Relaxed structures: Mg2AgGaS4

Films of Mg2AgGaS4 with (100) faces were cut to different thicknesses. Each has the bulk's composition, and bare surfaces. Indices refer to the conventional cell of the ordered crystal (I-42m). On the tetragonal axes of the simpler crystal in which Ga and Ag aren't told apart, (100) is of the type {110}. The in-plane lattice was held at the bulk's, and all atoms relaxed.

The (100) surface of Mg2AgGaS4 (I-42m), 5.7 Å film, relaxed in r2SCAN (VASP):
16
Lattice="5.7311 0 0 0 10.7343 0 0 0 18.4744" pbc="T T F"
S 1.571 1.37 6.273
S 4.16 9.365 6.273
Ga 2.866 0 7.365
Mg 0.25 2.243 7.942
Mg 5.481 8.491 7.942
Ag 2.866 5.367 8.611
S 3.991 1.391 9.069
S 1.74 9.344 9.069
S 1.125 3.976 9.406
S 4.606 6.758 9.406
Ag 0 0 9.863
Mg 3.116 3.124 10.532
Mg 2.615 7.611 10.532
Ga 0 5.367 11.109
S 4.436 3.998 12.202
S 1.295 6.737 12.202

The (100) surface of Mg2AgGaS4 (I-42m), 5.7 Å film, relaxed in PBEsol (VASP):
16
Lattice="5.6789 0 0 0 10.7672 0 0 0 18.4744" pbc="T T F"
S 1.555 1.359 6.254
S 4.124 9.408 6.254
Ga 2.839 0 7.372
Mg 0.246 2.234 7.937
Mg 5.433 8.533 7.937
Ag 2.839 5.384 8.673
S 3.939 1.382 9.087
S 1.74 9.385 9.087
S 1.099 4.001 9.387
S 4.58 6.766 9.387
Ag 0 0 9.802
Mg 3.086 3.149 10.538
Mg 2.593 7.618 10.538
Ga 0 5.384 11.103
S 4.395 4.024 12.22
S 1.284 6.743 12.22

The (100) surface of Mg2AgGaS4 (I-42m), 8.5 Å film, relaxed in r2SCAN (VASP):
24
Lattice="5.7311 0 0 0 10.7343 0 0 0 21.3146" pbc="T T F"
S 1.715 1.466 6.269
S 4.016 9.269 6.269
Ga 2.866 0 7.423
Mg 0.243 2.108 7.89
Mg 5.488 8.626 7.89
Ag 2.866 5.367 8.615
S 4.123 1.256 9.07
S 1.608 9.478 9.07
S 1.185 3.914 9.339
S 4.546 6.82 9.339
Ag 0 0 10.657
Mg 2.866 2.559 10.657
Ga 0 5.367 10.657
Mg 2.866 8.175 10.657
S 4.546 3.914 11.976
S 1.185 6.82 11.976
S 1.608 1.256 12.245
S 4.123 9.478 12.245
Ag 2.866 5.367 12.699
Mg 5.488 2.108 13.424
Mg 0.243 8.626 13.424
Ga 2.866 0 13.891
S 4.016 1.466 15.046
S 1.715 9.269 15.046

The (100) surface of Mg2AgGaS4 (I-42m), 8.5 Å film, relaxed in PBEsol (VASP):
24
Lattice="5.6789 0 0 0 10.7672 0 0 0 21.3146" pbc="T T F"
S 1.73 1.48 6.265
S 3.949 9.287 6.265
Ga 2.839 0 7.44
Mg 0.244 2.08 7.893
Mg 5.435 8.687 7.893
Ag 2.839 5.384 8.739
S 4.091 1.226 9.1
S 1.588 9.541 9.1
S 1.162 3.921 9.327
S 4.517 6.846 9.327
Ag 0 0 10.657
Mg 2.839 2.578 10.657
Ga 0 5.384 10.657
Mg 2.839 8.189 10.657
S 4.517 3.921 11.988
S 1.162 6.846 11.988
S 1.588 1.226 12.215
S 4.091 9.541 12.215
Ag 2.839 5.384 12.576
Mg 5.435 2.08 13.421
Mg 0.244 8.687 13.421
Ga 2.839 0 13.875
S 3.949 1.48 15.05
S 1.73 9.287 15.05

The (100) surface of Mg2AgGaS4 (I-42m), 11.4 Å film, relaxed in r2SCAN (VASP):
32
Lattice="5.7311 0 0 0 10.7343 0 0 0 24.1548" pbc="T T F"
S 1.678 1.439 6.244
S 4.053 9.295 6.244
Ga 2.866 0 7.387
Mg 0.233 2.124 7.876
Mg 5.498 8.61 7.876
Ag 2.866 5.367 8.67
S 4.091 1.283 9.046
S 1.64 9.451 9.046
S 1.148 3.915 9.336
S 4.584 6.819 9.336
Ag 0 0 10.501
Mg 2.866 2.626 10.628
Mg 2.865 8.108 10.628
Ga 0 5.367 10.711
S 4.36 4.058 11.964
S 1.371 6.676 11.964
S 1.494 1.309 12.191
S 4.237 9.426 12.191
Ga 2.866 0 13.444
Mg 0.001 2.741 13.527
Mg 5.73 7.993 13.527
Ag 2.866 5.367 13.654
S 4.013 1.452 14.819
S 1.718 9.283 14.819
S 1.225 4.084 15.109
S 4.506 6.65 15.109
Ag 0 0 15.485
Mg 3.098 3.243 16.279
Mg 2.633 7.492 16.279
Ga 0 5.367 16.768
S 4.543 3.928 17.911
S 1.188 6.807 17.911

The (100) surface of Mg2AgGaS4 (I-42m), 11.4 Å film, relaxed in PBEsol (VASP):
32
Lattice="5.6789 0 0 0 10.7672 0 0 0 24.1548" pbc="T T F"
S 1.683 1.453 6.25
S 3.996 9.314 6.25
Ga 2.839 0 7.404
Mg 0.246 2.101 7.908
Mg 5.433 8.666 7.908
Ag 2.839 5.384 8.803
S 4.053 1.259 9.078
S 1.626 9.508 9.078
S 1.122 3.933 9.355
S 4.557 6.834 9.355
Ag 0 0 10.497
Mg 2.844 2.646 10.635
Mg 2.835 8.121 10.635
Ga 0 5.384 10.753
S 4.296 4.087 12.001
S 1.383 6.68 12.001
S 1.456 1.297 12.153
S 4.223 9.471 12.153
Ga 2.839 0 13.401
Mg 0.005 2.738 13.52
Mg 5.674 8.029 13.52
Ag 2.839 5.384 13.658
S 3.962 1.45 14.8
S 1.717 9.317 14.8
S 1.214 4.125 15.076
S 4.465 6.643 15.076
Ag 0 0 15.351
Mg 3.085 3.282 16.247
Mg 2.594 7.485 16.247
Ga 0 5.384 16.75
S 4.522 3.93 17.904
S 1.157 6.837 17.904

The (100) surface of Mg2AgGaS4 (I-42m), 14.2 Å film, relaxed in r2SCAN (VASP):
40
Lattice="5.7311 0 0 0 10.7343 0 0 0 26.9951" pbc="T T F"
S 1.7 1.458 6.232
S 4.031 9.276 6.232
Ga 2.866 0 7.377
Mg 0.239 2.12 7.859
Mg 5.492 8.615 7.859
Ag 2.866 5.367 8.648
S 4.112 1.262 9.036
S 1.619 9.473 9.036
S 1.153 3.915 9.319
S 4.578 6.82 9.319
Ag 0 0 10.564
Mg 2.882 2.617 10.599
Mg 2.849 8.118 10.599
Ga 0 5.367 10.685
S 4.388 4.037 11.942
S 1.343 6.697 11.942
S 1.546 1.326 12.186
S 4.185 9.408 12.186
Ga 2.866 0 13.498
Mg 0 2.679 13.498
Ag 2.866 5.367 13.498
Mg 0 8.055 13.498
S 4.185 1.326 14.809
S 1.546 9.408 14.809
S 1.343 4.037 15.053
S 4.388 6.697 15.053
Ga 0 5.367 16.31
Ag 0 0 16.431
Mg 2.849 2.617 16.396
Mg 2.882 8.118 16.396
S 4.578 3.915 17.676
S 1.153 6.82 17.676
S 1.619 1.262 17.959
S 4.112 9.473 17.959
Ag 2.866 5.367 18.347
Mg 5.492 2.12 19.136
Mg 0.239 8.615 19.136
Ga 2.866 0 19.618
S 4.031 1.458 20.763
S 1.7 9.276 20.763

The (100) surface of Mg2AgGaS4 (I-42m), 14.2 Å film, relaxed in PBEsol (VASP):
40
Lattice="5.6789 0 0 0 10.7672 0 0 0 26.9951" pbc="T T F"
S 1.719 1.478 6.258
S 3.96 9.289 6.258
Ga 2.839 0 7.42
Mg 0.245 2.095 7.895
Mg 5.434 8.672 7.895
Ag 2.839 5.384 8.773
S 4.083 1.229 9.091
S 1.596 9.538 9.091
S 1.132 3.929 9.336
S 4.547 6.838 9.336
Ag 0 0 10.601
Mg 2.854 2.63 10.616
Mg 2.825 8.138 10.616
Ga 0 5.384 10.717
S 4.328 4.064 11.973
S 1.351 6.703 11.973
S 1.516 1.313 12.179
S 4.162 9.454 12.179
Ga 2.839 0 13.498
Mg 0 2.686 13.498
Ag 2.839 5.384 13.498
Mg 0 8.081 13.498
S 4.162 1.313 14.816
S 1.516 9.454 14.816
S 1.351 4.064 15.022
S 4.328 6.703 15.022
Ga 0 5.384 16.278
Ag 0 0 16.394
Mg 2.825 2.63 16.379
Mg 2.854 8.138 16.379
S 4.547 3.929 17.659
S 1.132 6.838 17.659
S 1.596 1.229 17.904
S 4.083 9.538 17.904
Ag 2.839 5.384 18.222
Mg 5.434 2.095 19.1
Mg 0.245 8.672 19.1
Ga 2.839 0 19.575
S 3.96 1.478 20.737
S 1.719 9.289 20.737
